Ga4BN4As (R3m)

Ga4BN4As was derived from Al4BN4P (R3m; itself made from AlN by substitution) by replacing P by As, then replacing Al by Ga.

The geometry is from r2SCAN+rVV10 (VASP, 520 eV cutoff) under symmetry constraints. Values from rev-vdW-DF2 (VASP) follow a separate relaxation.

Computing times, on virtual CPUs of a shared Intel Xeon server
Method | k-points | One run
r2SCAN+rVV10 (VASP) | 13×13×13 | 4.4 min on 16 CPUs
rev-vdW-DF2 (VASP) | 13×13×13 | 3 min on 8 CPUs
One run is the wall time to compute the 10-atom cell from scratch, at fixed geometry with those k-points, plus any analysis of its bands, orbitals and charges, which differs between methods.

A machine-learned potential finds that this structure, once disturbed, distorts and gains at least 117 meV per atom. The density of states is a broadened average over interpolated bands, and can be 20% or more from the value at the Fermi level itself.

The crystal is trigonal (R3m). Its primitive cell in POSCAR format:
Ga4BN4As
1.0
-3.0083 0 0
1.5042 -2.6053 0
1.5042 0.8684 16.0101
B N Ga As
1 4 4 1
Direct
0.1568 0.5784 0.7352
0.4701 0.2351 0.7052
0.6913 0.8456 0.5369
0.9137 0.4568 0.3705
0.1363 0.0681 0.2044
0.0544 0.0272 0.0817
0.3884 0.1942 0.5826
0.6108 0.8054 0.4163
0.8332 0.4166 0.2498
0.245 0.6225 0.8675

Method | Formation energy (eV/atom) | Volume per atom (Å³) | Density of states at E_F (states/eV per atom)
r2SCAN+rVV10 | −0.316 | 12.55 | 0.10
rev-vdW-DF2 | −0.243 | 12.76 | 0.12

It has no band gap in r2SCAN+rVV10.